Relaxed structures: Ga3In2Sb5

The amount of Ge in Ga3In2Sb5 was varied, by putting it in place of one Sb atom (site 5 of 5) in cells of 40 and 10 atoms. In each cell the atoms and the lattice relaxed.

Ge substituting for Sb (site 5 of 5) in Ga3In2Sb5 (R3m), 5% Ge, relaxed in PBEsol:
{"group": "R3m", "cell": {"a": 8.81, "c": 54.547}, "sites": [["Ga", "3a", 0, 0, 0.2991], ["Ga", "3a", 0, 0, 0.6972], ["Ga", "3a", 0, 0, 0.9019], ["Ga", "9b", 0.001, 0.5005, 0.2995], ["Ga", "9b", 0.1668, 0.3335, 0.0302], ["Ga", "9b", 0.1766, 0.3531, 0.2348], ["Ge", "3a", 0, 0, 0.555], ["In", "3a", 0, 0, 0.099], ["In", "3a", 0, 0, 0.5071], ["In", "9b", 0.0011, 0.5005, 0.099], ["In", "9b", 0.0035, 0.5017, 0.5032], ["Sb", "3a", 0, 0, 0.1501], ["Sb", "3a", 0, 0, 0.3479], ["Sb", "3a", 0, 0, 0.7458], ["Sb", "3a", 0, 0, 0.9508], ["Sb", "9b", 0.0002, 0.5001, 0.7454], ["Sb", "9b", 0.0002, 0.5001, 0.3482], ["Sb", "9b", 0.0074, 0.5037, 0.1501], ["Sb", "9b", 0.1669, 0.3337, 0.2837], ["Sb", "9b", 0.1684, 0.3367, 0.8879]]}

Ge substituting for Sb (site 5 of 5) in Ga3In2Sb5 (R3m), 20% Ge, relaxed in PBEsol:
10
Lattice="4.345 0 0 -2.1725 -3.7629 0 -2.1725 -1.2543 -18.0927" pbc="T T T"
Sb 0 -2.509 -17.259
In 0 -2.509 -14.482
Sb -2.172 -3.763 -13.314
Ga -2.172 -3.763 -10.671
Sb 2.172 -1.254 -9.797
Ga 2.172 -1.254 -7.135
Sb 0 -2.509 -6.252
Ga 0 -2.509 -3.547
Ge -2.172 -3.763 -3.057
In -2.172 -3.763 -0.425
